Relaxed structures: ScRuFe2O6

Shear strain was applied to ScRuFe2O6 between [0001] and [11-20]. The strain is the decrease of the right angle between them, in hundredths of a radian. Only the atoms relaxed in the strained cells.

ScRuFe2O6 (R3), +0.75% shear strain between [0001] and [11-20], spin-polarized, relaxed in PBEsol (VASP):
10
Lattice="-4.697 2.5036 1.4556 -4.7065 -0.0176 -2.9113 -4.716 -2.5389 1.4556" pbc="T T T"
O -6.334 -0.829 -1.532
O -8.654 0.68 -1.339
O -8.658 -1.544 0.046
Fe -10.21 -0.039 0.001
Ru -7.348 -0.023 0.005
Fe -3.024 -0.025 -0.008
Sc -0.165 0.001 0.004
O -6.317 1.704 0.068
O -8.668 0.768 1.287
O -6.332 -0.938 1.468

ScRuFe2O6 (R3), +1.5% shear strain between [0001] and [11-20], spin-polarized, relaxed in PBEsol (VASP):
10
Lattice="-4.6876 2.486 1.4556 -4.7065 -0.0353 -2.9113 -4.7254 -2.5566 1.4556" pbc="T T T"
O -6.34 -0.85 -1.535
O -8.647 0.646 -1.342
O -8.656 -1.575 0.044
Fe -10.21 -0.078 0.001
Fe -3.025 -0.052 -0.016
Ru -7.348 -0.045 0.01
Sc -0.165 0.001 0.008
O -6.307 1.679 0.071
O -8.678 0.735 1.287
O -6.335 -0.955 1.472

ScRuFe2O6 (R3), +2.25% shear strain between [0001] and [11-20], spin-polarized, relaxed in PBEsol (VASP):
10
Lattice="-4.6781 2.4683 1.4556 -4.7065 -0.0529 -2.9113 -4.7349 -2.5742 1.4556" pbc="T T T"
O -6.348 -0.868 -1.538
O -8.639 0.612 -1.346
O -8.651 -1.606 0.041
Fe -10.209 -0.115 0.003
Ru -7.348 -0.065 0.017
Fe -3.027 -0.085 -0.028
Sc -0.165 0.001 0.014
O -6.295 1.654 0.076
O -8.692 0.7 1.286
O -6.335 -0.967 1.475
